Monoclinic HfZrGe2 from first principles

This crystal was derived from HfSi (Pnma) by replacing Si by Ge, then making a 4 + 4 superlattice of Hf and Zr (001) planes.

Method
The DFT code relaxed the cell in r2SCAN, with the DFT code's soft PAW datasets, plane waves to 500 eV, Gaussian smearing of 0.1 eV. A copy was also relaxed with the hybrid HSE06 and PBEsol.

Computing times, on virtual CPUs of a shared AMD EPYC server
Method | k-points | One run
r2SCAN | 9×5×3 | 86 s on 2 CPUs
PBEsol | 9×5×3 | 97 s on 1 CPU
HSE06 | 9×5×3 | 1.8 min on 12 CPUs
One run is the wall time to compute the 16-atom cell from scratch, at fixed geometry with those k-points, plus any analysis of its bands, orbitals and charges, which differs between methods.

HSE06 tends to make a metal's bands too wide and its moments too large, so a GGA is often nearer to measurement. The density of states is a broadened average over interpolated bands, and can be 20% or more from the value at the Fermi level itself.

Structure
The crystal is monoclinic (P21/m). Its primitive cell in extended XYZ format, in Å:
16
Lattice="0 -3.9169 0 -7.0313 0 0.0009 0.0014 0 -10.7336" pbc="T T T"
Ge -0.335 -0.979 -7.215
Ge -0.336 -0.979 -1.856
Ge -6.695 -2.938 -8.884
Ge -6.695 -2.938 -3.51
Ge -3.183 -2.938 -9.918
Ge -3.174 -2.938 -4.518
Ge -3.846 -0.979 -6.181
Ge -3.856 -0.979 -0.848
Zr -1.249 -0.979 -10.034
Zr -5.781 -2.938 -6.066
Zr -2.269 -2.938 -7.327
Zr -4.76 -0.979 -8.772
Hf -1.246 -0.979 -4.638
Hf -5.784 -2.938 -0.727
Hf -2.264 -2.938 -1.976
Hf -4.767 -0.979 -3.39

Properties
Method | Formation energy (eV/atom) | Volume per atom (Å³) | Density of states within 0.4 eV of E_F (states/eV per atom)
r2SCAN | −0.785 | 18.48 | 0.28
HSE06 | −0.821 | 18.40 | 0.22
PBEsol | −0.818 | 18.07 | 0.29

It has no band gap in r2SCAN, and the states at the Fermi level are mainly Zr d and Hf d. It has none in HSE06 either.

Stability
At 0 K, the machine-learned potential SevenNet-l3i5 finds no imaginary vibration in a supercell of 32 atoms.